Relaxed structures: Be3Al

In Be3Al, every Al atom was replaced by Mg, Ga or In. Each began in the structure of Be3Al, and the atoms and the lattice relaxed within its symmetry.

Be3Mg (P-6m2), relaxed in PBEsol:
{"group": "P-6m2", "cell": {"a": 2.615, "c": 7.759}, "sites": [["Be", "1a", 0, 0, 0], ["Be", "2h", "1/3", "2/3", 0.2151], ["Mg", "1b", 0, 0, 0.5]]}
